Relaxed structures: Ga3PAsSb

One point defect at a time was put into Ga3PAsSb: P-on-As antisite; P interstitial. The perfect cell has 24 atoms. Its lattice was held, and the atoms relaxed.

Ga3PAsSb (P-4m2), relaxed in r2SCAN:
{"group": "P-4m2", "cell": {"a": 4.068, "c": 17.24}, "sites": [["As", "2f", 0.5, 0.5, 0.1565], ["Ga", "2g", 0, 0.5, 0.2375], ["Ga", "2g", 0, 0.5, 0.5758], ["Ga", "2g", 0, 0.5, 0.9246], ["P", "1a", 0, 0, 0], ["P", "1c", 0.5, 0.5, 0.5], ["Sb", "2e", 0, 0, 0.3308]]}

Ga3PAsSb (P-4m2), relaxed in PBEsol:
{"group": "P-4m2", "cell": {"a": 4.059, "c": 17.181}, "sites": [["As", "2f", 0.5, 0.5, 0.1565], ["Ga", "2g", 0, 0.5, 0.2375], ["Ga", "2g", 0, 0.5, 0.5755], ["Ga", "2g", 0, 0.5, 0.9247], ["P", "1a", 0, 0, 0], ["P", "1c", 0.5, 0.5, 0.5], ["Sb", "2e", 0, 0, 0.3309]]}

A neutral P-on-As antisite in Ga3PAsSb (P-4m2), 24-atom cell, relaxed in r2SCAN:
24
Lattice="-4.0678 4.0678 0 -4.0678 -4.0678 0 4.0678 0 17.24" pbc="T T T"
Ga -4.056 -2.034 1.275
Ga -4.08 2.034 1.275
As -2.034 -2.034 2.692
As -2.034 2.034 2.67
Ga -6.102 -0.008 4.086
Ga -2.034 0.008 4.086
Sb -4.068 0 5.702
Sb 0 0 5.702
Ga -4.059 -2.034 7.322
Ga -4.077 2.034 7.322
P -2.034 2.034 8.623
P -2.034 -2.034 8.651
Ga -2.034 0.017 9.951
Ga 2.034 -0.017 9.951
Sb -4.068 0 11.57
Sb 0 0 11.57
Ga -0.054 -2.034 13.187
Ga 0.054 2.034 13.187
As -2.034 2.034 14.535
P -2.034 -2.034 14.55
Ga -2.034 -0.038 15.899
Ga 2.034 0.038 15.899
P -4.068 0 17.207
P 0 0 17.207

A neutral P-on-As antisite in Ga3PAsSb (P-4m2), 24-atom cell, relaxed in PBEsol:
24
Lattice="-4.0588 4.0588 0 -4.0588 -4.0588 0 4.0588 0 17.1808" pbc="T T T"
Ga -4.045 -2.029 1.267
Ga -4.072 2.029 1.267
As -2.029 -2.029 2.684
As -2.029 2.029 2.657
Ga -6.088 -0.01 4.072
Ga -2.029 0.01 4.072
Sb -4.059 0 5.685
Sb 0 0 5.685
Ga -4.048 -2.029 7.302
Ga -4.07 2.029 7.302
P -2.029 -2.029 8.625
P -2.029 2.029 8.592
Ga -2.029 0.019 9.915
Ga 2.029 -0.019 9.915
Sb -4.059 0 11.53
Sb 0 0 11.53
Ga -0.057 -2.029 13.143
Ga 0.057 2.029 13.143
P -2.029 -2.029 14.502
As -2.029 2.029 14.484
Ga -2.029 -0.039 15.845
Ga 2.029 0.039 15.845
P -4.059 0 17.146
P 0 0 17.146

A neutral P interstitial in Ga3PAsSb (P-4m2), 24-atom cell, relaxed in r2SCAN:
25
Lattice="-4.0678 4.0678 0 -4.0678 -4.0678 0 4.0678 0 17.24" pbc="T T T"
Ga -3.909 1.96 1.196
Ga -3.947 -2.089 1.267
As -1.83 -2.154 2.551
As -1.904 1.956 2.63
Ga -1.492 -0.133 3.874
Ga -5.785 -0.075 3.996
Sb -3.567 -0.224 5.444
Sb 0.415 0.362 5.724
Ga -3.64 2.08 6.766
P -1.538 -2.94 7.477
Ga -4.5 -1.105 7.796
P -2.34 2.074 8.752
P -2.633 -1.957 9.03
Ga -2.171 0.115 10.07
Ga 1.668 -0.039 10.158
Sb -4.269 0.017 11.588
Sb -0.254 -0.034 11.794
Ga -0.034 2.074 13.225
Ga -0.082 -2.112 13.287
As -2.084 -2.079 14.633
As -2.053 1.999 14.582
Ga 2.075 -0.062 15.965
Ga -1.974 -0.03 15.96
P 0.077 -0.076 17.215
P -3.994 -0.046 17.212

A neutral P interstitial in Ga3PAsSb (P-4m2), 24-atom cell, relaxed in PBEsol:
25
Lattice="-4.0588 4.0588 0 -4.0588 -4.0588 0 4.0588 0 17.1808" pbc="T T T"
Ga -3.916 1.955 1.188
Ga -3.961 -2.083 1.276
As -1.843 -2.16 2.548
As -1.928 1.95 2.639
Ga -1.437 -0.14 3.851
Ga -5.772 -0.079 4.006
Sb -3.527 -0.249 5.429
Sb 0.42 0.422 5.752
Ga -3.626 2.082 6.702
P -1.536 -2.936 7.435
Ga -4.493 -1.097 7.782
P -2.359 2.071 8.706
P -2.627 -1.949 9.005
Ga -2.146 0.124 10.02
Ga 1.664 -0.041 10.109
Sb -4.251 0.008 11.522
Sb -0.251 -0.038 11.76
Ga -0.082 -2.126 13.236
Ga -0.027 2.076 13.175
As -2.047 1.992 14.526
As -2.081 -2.077 14.587
Ga 2.065 -0.068 15.914
Ga -1.971 -0.027 15.91
P 0.071 -0.08 17.161
P -3.993 -0.043 17.156
